Relaxed structures: Al2Cu

In Al2Cu, one Al atom in 16 was replaced by Zn or Sn. All runs used one cell of 24 atoms, in which the atoms and the lattice relaxed.

Zn substituting for Al in Al2Cu (Fm-3m), 1 in 16, relaxed in r2SCAN (VASP):
{"group": "F-43m", "cell": {"a": 11.459}, "sites": [["Al", "4b", 0, 0, 0.5], ["Al", "4c", 0.25, 0.25, 0.25], ["Al", "4d", 0.25, 0.25, 0.75], ["Al", "24f", 0, 0, 0.2484], ["Al", "24g", 0.0004, 0.25, 0.25], ["Cu", "16e", 0.1249, 0.1249, 0.3751], ["Cu", "16e", 0.126, 0.126, 0.874], ["Zn", "4a", 0, 0, 0]]}

Zn substituting for Al in Al2Cu (Fm-3m), 1 in 16, relaxed in PBEsol (VASP):
{"group": "F-43m", "cell": {"a": 11.455}, "sites": [["Al", "4b", 0, 0, 0.5], ["Al", "4c", 0.25, 0.25, 0.25], ["Al", "4d", 0.25, 0.25, 0.75], ["Al", "24f", 0, 0, 0.248], ["Al", "24g", 0.0003, 0.25, 0.25], ["Cu", "16e", 0.1249, 0.1249, 0.3751], ["Cu", "16e", 0.1259, 0.1259, 0.8741], ["Zn", "4a", 0, 0, 0]]}

Sn substituting for Al in Al2Cu (Fm-3m), 1 in 16, relaxed in r2SCAN (VASP):
{"group": "F-43m", "cell": {"a": 11.539}, "sites": [["Al", "4a", 0, 0, 0], ["Al", "4b", 0, 0, 0.5], ["Al", "4d", 0.25, 0.25, 0.75], ["Al", "24f", 0, 0, 0.2508], ["Al", "24g", 0.005, 0.25, 0.75], ["Cu", "16e", 0.1221, 0.1221, 0.1221], ["Cu", "16e", 0.1245, 0.1245, 0.6245], ["Sn", "4c", 0.25, 0.25, 0.25]]}

Sn substituting for Al in Al2Cu (Fm-3m), 1 in 16, relaxed in PBEsol (VASP):
{"group": "F-43m", "cell": {"a": 11.532}, "sites": [["Al", "4b", 0, 0, 0.5], ["Al", "4c", 0.25, 0.25, 0.25], ["Al", "4d", 0.25, 0.25, 0.75], ["Al", "24f", 0, 0, 0.2548], ["Al", "24g", 0.0009, 0.25, 0.25], ["Cu", "16e", 0.1255, 0.1255, 0.3745], ["Cu", "16e", 0.1278, 0.1278, 0.8722], ["Sn", "4a", 0, 0, 0]]}
